Relaxed structures: BaIrGe

In BaIrGe, one Ba atom in 8 was replaced by Ca or Cs. All runs used one cell of 24 atoms, in which the atoms and the lattice relaxed.

BaIrGe (P213), relaxed in PBEsol (our DFT code):
{"group": "P2_13", "cell": {"a": 6.702}, "sites": [["Ba", "4a", 0.1015, 0.1015, 0.1015], ["Ge", "4a", 0.0988, 0.5988, 0.9012], ["Ir", "4a", 0.161, 0.339, 0.661]]}

BaIrGe (P213), relaxed in optPBE-vdW (VASP):
{"group": "P2_13", "cell": {"a": 6.815}, "sites": [["Ba", "4a", 0.1031, 0.1031, 0.1031], ["Ge", "4a", 0.0974, 0.5974, 0.9026], ["Ir", "4a", 0.1612, 0.3388, 0.6612]]}

BaIrGe (P213), relaxed in r2SCAN+SOC (our DFT code):
{"group": "P2_13", "cell": {"a": 6.757}, "sites": [["Ba", "4a", 0.1031, 0.1031, 0.1031], ["Ge", "4a", 0.0994, 0.5994, 0.9006], ["Ir", "4a", 0.1585, 0.3415, 0.6585]]}

BaIrGe (P213), relaxed in HSE06 (our DFT code):
{"group": "P2_13", "cell": {"a": 6.753}, "sites": [["Ba", "4a", 0.1009, 0.1009, 0.1009], ["Ge", "4a", 0.1005, 0.6005, 0.8995], ["Ir", "4a", 0.158, 0.342, 0.658]]}

Ca substituting for Ba in BaIrGe (P213), 1 in 8, relaxed in r2SCAN (our DFT code) (doubtful: the result may have an error that comes from the set-up or the analysis):
{"group": "R3", "cell": {"a": 9.384, "c": 23.671}, "sites": [["Ba", "3a", 0, 0, 0.4511], ["Ba", "9b", 0.0955, 0.4038, 0.851], ["Ba", "9b", 0.099, 0.4038, 0.3504], ["Ca", "3a", 0, 0, 0.9335], ["Ge", "3a", 0, 0, 0.3029], ["Ge", "3a", 0, 0, 0.8003], ["Ge", "9b", 0.0371, 0.7642, 0.5694], ["Ge", "9b", 0.0381, 0.7688, 0.0697], ["Ir", "3a", 0, 0, 0.0547], ["Ir", "3a", 0, 0, 0.5822], ["Ir", "9b", 0.1009, 0.7079, 0.476], ["Ir", "9b", 0.1116, 0.7331, 0.9752]]}

Ca substituting for Ba in BaIrGe (P213), 1 in 8, relaxed in PBEsol (our DFT code) (doubtful: the result may have an error that comes from the set-up or the analysis):
{"group": "R3", "cell": {"a": 9.249, "c": 23.672}, "sites": [["Ba", "3a", 0, 0, 0.4519], ["Ba", "9b", 0.0952, 0.4037, 0.8514], ["Ba", "9b", 0.0998, 0.4044, 0.3503], ["Ca", "3a", 0, 0, 0.9294], ["Ge", "3a", 0, 0, 0.3035], ["Ge", "3a", 0, 0, 0.7981], ["Ge", "9b", 0.037, 0.7626, 0.5701], ["Ge", "9b", 0.04, 0.7709, 0.0707], ["Ir", "3a", 0, 0, 0.0497], ["Ir", "3a", 0, 0, 0.5836], ["Ir", "9b", 0.1008, 0.7103, 0.4763], ["Ir", "9b", 0.1132, 0.7403, 0.9758]]}

Ca substituting for Ba in BaIrGe (P213), 1 in 8, relaxed in optPBE-vdW (VASP) (doubtful: the result may have an error that comes from the set-up or the analysis):
{"group": "R3", "cell": {"a": 9.485, "c": 23.796}, "sites": [["Ba", "3a", 0, 0, 0.5497], ["Ba", "9b", 0.0246, 0.2627, 0.8156], ["Ba", "9b", 0.0268, 0.2622, 0.316], ["Ca", "3a", 0, 0, 0.0644], ["Ge", "3a", 0, 0, 0.2], ["Ge", "3a", 0, 0, 0.6983], ["Ge", "9b", 0.0996, 0.7065, 0.0971], ["Ge", "9b", 0.1029, 0.7081, 0.5969], ["Ir", "3a", 0, 0, 0.4168], ["Ir", "3a", 0, 0, 0.9425], ["Ir", "9b", 0.0454, 0.5986, 0.3591], ["Ir", "9b", 0.0457, 0.7703, 0.1913]]}

Ca substituting for Ba in BaIrGe (P213), 1 in 8, relaxed in r2SCAN+SOC (our DFT code) (doubtful: the result may have an error that comes from the set-up or the analysis):
{"group": "R3", "cell": {"a": 9.369, "c": 23.705}, "sites": [["Ba", "3a", 0, 0, 0.4508], ["Ba", "9b", 0.0947, 0.4044, 0.8512], ["Ba", "9b", 0.0987, 0.4044, 0.3505], ["Ca", "3a", 0, 0, 0.9321], ["Ge", "3a", 0, 0, 0.3032], ["Ge", "3a", 0, 0, 0.7999], ["Ge", "9b", 0.0372, 0.7639, 0.5695], ["Ge", "9b", 0.0378, 0.7689, 0.0699], ["Ir", "3a", 0, 0, 0.0534], ["Ir", "3a", 0, 0, 0.5824], ["Ir", "9b", 0.1006, 0.7077, 0.4762], ["Ir", "9b", 0.1115, 0.7342, 0.9754]]}

Ca substituting for Ba in BaIrGe (P213), 1 in 8, relaxed in HSE06 (our DFT code) (doubtful: the result may have an error that comes from the set-up or the analysis):
{"group": "R3", "cell": {"a": 9.321, "c": 23.833}, "sites": [["Ba", "3a", 0, 0, 0.5473], ["Ba", "9b", 0.0259, 0.2637, 0.8152], ["Ba", "9b", 0.0303, 0.2638, 0.3167], ["Ca", "3a", 0, 0, 0.07], ["Ge", "3a", 0, 0, 0.2011], ["Ge", "3a", 0, 0, 0.6958], ["Ge", "9b", 0.0946, 0.7006, 0.0973], ["Ge", "9b", 0.103, 0.7033, 0.5963], ["Ir", "3a", 0, 0, 0.4174], ["Ir", "3a", 0, 0, 0.9499], ["Ir", "9b", 0.0391, 0.7652, 0.1903], ["Ir", "9b", 0.0412, 0.597, 0.3571]]}

Cs substituting for Ba in BaIrGe (P213), 1 in 8, relaxed in r2SCAN (our DFT code):
{"group": "R3", "cell": {"a": 9.583, "c": 23.473}, "sites": [["Ba", "3a", 0, 0, 0.4492], ["Ba", "9b", 0.0902, 0.4018, 0.3495], ["Ba", "9b", 0.1027, 0.3968, 0.8518], ["Cs", "3a", 0, 0, 0.9463], ["Ge", "3a", 0, 0, 0.3011], ["Ge", "3a", 0, 0, 0.7948], ["Ge", "9b", 0.023, 0.7624, 0.5648], ["Ge", "9b", 0.0376, 0.7699, 0.068], ["Ir", "3a", 0, 0, 0.0824], ["Ir", "3a", 0, 0, 0.5794], ["Ir", "9b", 0.1005, 0.6986, 0.9754], ["Ir", "9b", 0.1065, 0.7135, 0.4727]]}

Cs substituting for Ba in BaIrGe (P213), 1 in 8, relaxed in PBEsol (our DFT code):
{"group": "R3", "cell": {"a": 9.504, "c": 23.246}, "sites": [["Ba", "3a", 0, 0, 0.4494], ["Ba", "9b", 0.0902, 0.4019, 0.3494], ["Ba", "9b", 0.1034, 0.3958, 0.8518], ["Cs", "3a", 0, 0, 0.9467], ["Ge", "3a", 0, 0, 0.3006], ["Ge", "3a", 0, 0, 0.7944], ["Ge", "9b", 0.0231, 0.7623, 0.5646], ["Ge", "9b", 0.0389, 0.7711, 0.0682], ["Ir", "3a", 0, 0, 0.0839], ["Ir", "3a", 0, 0, 0.581], ["Ir", "9b", 0.101, 0.7003, 0.9752], ["Ir", "9b", 0.1088, 0.7176, 0.4721]]}

Cs substituting for Ba in BaIrGe (P213), 1 in 8, relaxed in optPBE-vdW (VASP):
{"group": "R3", "cell": {"a": 9.667, "c": 23.66}, "sites": [["Ba", "3a", 0, 0, 0.4486], ["Ba", "9b", 0.0896, 0.4028, 0.3497], ["Ba", "9b", 0.1023, 0.3973, 0.852], ["Cs", "3a", 0, 0, 0.9451], ["Ge", "3a", 0, 0, 0.3002], ["Ge", "3a", 0, 0, 0.7932], ["Ge", "9b", 0.0247, 0.7632, 0.565], ["Ge", "9b", 0.0402, 0.7716, 0.0685], ["Ir", "3a", 0, 0, 0.0845], ["Ir", "3a", 0, 0, 0.5808], ["Ir", "9b", 0.1018, 0.7014, 0.9752], ["Ir", "9b", 0.1089, 0.7174, 0.4722]]}

Cs substituting for Ba in BaIrGe (P213), 1 in 8, relaxed in r2SCAN+SOC (our DFT code):
{"group": "R3", "cell": {"a": 9.58, "c": 23.465}, "sites": [["Ba", "3a", 0, 0, 0.4487], ["Ba", "9b", 0.0893, 0.4026, 0.3497], ["Ba", "9b", 0.1022, 0.397, 0.852], ["Cs", "3a", 0, 0, 0.946], ["Ge", "3a", 0, 0, 0.3011], ["Ge", "3a", 0, 0, 0.7951], ["Ge", "9b", 0.023, 0.7623, 0.5647], ["Ge", "9b", 0.0379, 0.7702, 0.068], ["Ir", "3a", 0, 0, 0.0824], ["Ir", "3a", 0, 0, 0.5795], ["Ir", "9b", 0.1001, 0.6981, 0.9754], ["Ir", "9b", 0.1069, 0.7141, 0.4725]]}

Cs substituting for Ba in BaIrGe (P213), 1 in 8, relaxed in HSE06 (our DFT code):
{"group": "R3", "cell": {"a": 9.573, "c": 23.46}, "sites": [["Ba", "3a", 0, 0, 0.4502], ["Ba", "9b", 0.0906, 0.4007, 0.3493], ["Ba", "9b", 0.1043, 0.3962, 0.8515], ["Cs", "3a", 0, 0, 0.947], ["Ge", "3a", 0, 0, 0.3018], ["Ge", "3a", 0, 0, 0.795], ["Ge", "9b", 0.0203, 0.7611, 0.5643], ["Ge", "9b", 0.0369, 0.7697, 0.068], ["Ir", "3a", 0, 0, 0.082], ["Ir", "3a", 0, 0, 0.5797], ["Ir", "9b", 0.1, 0.6977, 0.9755], ["Ir", "9b", 0.1061, 0.7131, 0.4727]]}
